Relaxed structures: IrCu2Al4

One point defect at a time was put into IrCu2Al4: Cu-on-Al antisite (12-fold site); Cu vacancy; Ir vacancy. The perfect cell has 28 atoms. Its lattice was held, and the atoms relaxed.

A neutral Cu-on-Al antisite (12-fold site) in IrCu2Al4 (Cmmm), 28-atom cell, relaxed in r2SCAN:
{"group": "C2/m", "cell": {"a": 12.166, "b": 8.15, "c": 10.122, "beta": 126.94}, "sites": [["Al", "2b", 0, 0.5, 0], ["Al", "2c", 0, 0, 0.5], ["Al", "2d", 0, 0.5, 0.5], ["Al", "4i", 0.2445, 0.5, 0.4947], ["Al", "4i", 0.2447, 0, 0.9978], ["Al", "8j", 0.1109, 0.2398, 0.2449], ["Al", "8j", 0.1117, 0.2501, 0.749], ["Cu", "2a", 0, 0, 0], ["Cu", "8j", 0.1326, 0.2496, 0.0136], ["Cu", "8j", 0.1333, 0.2469, 0.512], ["Ir", "4i", 0.2417, 0.5, 0.7431], ["Ir", "4i", 0.2491, 0.5, 0.2491]]}

A neutral Cu-on-Al antisite (12-fold site) in IrCu2Al4 (Cmmm), 28-atom cell, relaxed in PBEsol:
{"group": "C2/m", "cell": {"a": 12.171, "b": 8.119, "c": 10.115, "beta": 126.99}, "sites": [["Al", "2b", 0, 0.5, 0], ["Al", "2c", 0, 0, 0.5], ["Al", "2d", 0, 0.5, 0.5], ["Al", "4i", 0.243, 0.5, 0.4933], ["Al", "4i", 0.2438, 0, 0.9969], ["Al", "8j", 0.1098, 0.2386, 0.2442], ["Al", "8j", 0.1109, 0.2504, 0.7487], ["Cu", "2a", 0, 0, 0], ["Cu", "8j", 0.1335, 0.2497, 0.0149], ["Cu", "8j", 0.1343, 0.2467, 0.5132], ["Ir", "4i", 0.2419, 0.5, 0.7435], ["Ir", "4i", 0.249, 0.5, 0.2489]]}

A neutral Cu vacancy in IrCu2Al4 (Cmmm), 28-atom cell, relaxed in r2SCAN:
{"group": "Fmm2", "cell": {"a": 8.15, "b": 12.166, "c": 16.181}, "sites": [["Al", "8c", 0, 0.1122, 0.0003], ["Al", "8c", 0, 0.1129, 0.5009], ["Al", "8c", 0, 0.1278, 0.2451], ["Al", "8c", 0, 0.1405, 0.7505], ["Al", "16e", 0.2443, 0.1219, 0.1256], ["Al", "16e", 0.2494, 0.1262, 0.8746], ["Cu", "4a", 0, 0, 0.3693], ["Cu", "4a", 0, 0, 0.6318], ["Cu", "4a", 0, 0, 0.8691], ["Cu", "8c", 0, 0.2474, 0.381], ["Cu", "8c", 0, 0.2497, 0.6188], ["Ir", "8b", 0.25, 0.25, 0.0009], ["Ir", "8d", 0.2451, 0, 0.7511]]}

A neutral Cu vacancy in IrCu2Al4 (Cmmm), 28-atom cell, relaxed in PBEsol:
{"group": "Fmm2", "cell": {"a": 8.119, "b": 12.171, "c": 16.16}, "sites": [["Al", "8c", 0, 0.1115, 0.0005], ["Al", "8c", 0, 0.1122, 0.501], ["Al", "8c", 0, 0.1281, 0.2449], ["Al", "8c", 0, 0.1416, 0.7505], ["Al", "16e", 0.2437, 0.1215, 0.1254], ["Al", "16e", 0.2494, 0.1262, 0.8747], ["Cu", "4a", 0, 0, 0.3688], ["Cu", "4a", 0, 0, 0.6326], ["Cu", "4a", 0, 0, 0.8686], ["Cu", "8c", 0, 0.2474, 0.3817], ["Cu", "8c", 0, 0.2494, 0.6182], ["Ir", "8b", 0.25, 0.25, 0.0009], ["Ir", "8d", 0.2445, 0, 0.7513]]}

A neutral Ir vacancy in IrCu2Al4 (Cmmm), 28-atom cell, relaxed in r2SCAN:
{"group": "Fmmm", "cell": {"a": 8.15, "b": 12.166, "c": 16.181}, "sites": [["Al", "16k", 0.25, 0.1133, 0.25], ["Al", "16m", 0, 0.1198, 0.1221], ["Al", "16m", 0, 0.1231, 0.3732], ["Al", "16o", 0.2493, 0.1365, 0], ["Cu", "16j", 0.25, 0.25, 0.1299], ["Cu", "16n", 0.2498, 0, 0.1185], ["Ir", "4b", 0, 0, 0.5], ["Ir", "8c", 0, 0.25, 0.25]]}

A neutral Ir vacancy in IrCu2Al4 (Cmmm), 28-atom cell, relaxed in PBEsol:
{"group": "Fmmm", "cell": {"a": 8.119, "b": 12.171, "c": 16.16}, "sites": [["Al", "16k", 0.25, 0.1126, 0.25], ["Al", "16m", 0, 0.1198, 0.1218], ["Al", "16m", 0, 0.1236, 0.3735], ["Al", "16o", 0.2489, 0.1371, 0], ["Cu", "16j", 0.25, 0.25, 0.1306], ["Cu", "16n", 0.2498, 0, 0.382], ["Ir", "4b", 0, 0, 0.5], ["Ir", "8c", 0, 0.25, 0.25]]}
